Relaxed structures: CoSbS

In CoSbS, one Sb atom in 8 was replaced by Nb or Bi. All runs used one cell of 24 atoms, in which the atoms and the lattice relaxed.

Nb substituting for Sb in CoSbS (Pmn21), 1 in 8, relaxed in PBEsol (VASP):
24
Lattice="0 4.7598 5.7462 0 -4.7483 5.7367 7.1866 -4.754 -0.0048" pbc="T T T"
Nb 0 0.175 2.245
Co 1.743 -1.303 2.809
Co 5.373 -1.359 2.859
S 0 -2.475 3.582
S 0 2.155 3.63
S 3.6 -2.551 3.663
Sb 1.783 -4.914 5.013
Sb 5.387 -4.921 4.986
Sb 1.8 -0.167 4.991
Sb 5.403 -0.16 5.018
Co 3.607 -3.398 5.727
Co 0 1.339 5.729
Co 3.579 1.356 5.732
Co 0 -3.44 5.855
S 5.394 -6.981 6.536
S 1.793 -2.227 6.541
S 5.407 -2.19 6.508
S 1.78 2.564 6.513
Sb 3.57 -4.561 7.869
Sb 0 0.166 7.874
Sb 3.616 0.193 7.874
Co 1.814 -1.353 8.6
Co 5.444 -1.297 8.551
S 3.587 -2.546 9.405

Bi substituting for Sb in CoSbS (Pmn21), 1 in 8, relaxed in PBEsol (VASP):
24
Lattice="0 4.7976 5.7645 0 -4.8181 5.7814 7.1727 -4.8079 0.0085" pbc="T T T"
Bi 0 0.164 2.13
Co 1.833 -1.417 2.896
Co 5.383 -1.375 2.886
S 0 -2.597 3.672
S 3.602 -2.609 3.693
S 0 2.259 3.715
Sb 1.799 -4.975 5.03
Sb 5.374 -4.987 5.038
Sb 1.798 -0.179 5.03
Sb 5.373 -0.167 5.022
Co 0 -3.416 5.722
Co 3.591 -3.444 5.778
Co 0 1.365 5.768
Co 3.582 1.364 5.769
S 5.378 -7.029 6.576
S 1.794 -2.221 6.567
S 5.374 -2.229 6.576
S 1.799 2.579 6.567
Sb 3.591 -4.662 7.922
Sb 3.582 0.146 7.914
Sb 0 0.152 7.908
Co 1.79 -1.386 8.659
Co 5.34 -1.427 8.669
S 3.57 -2.619 9.465
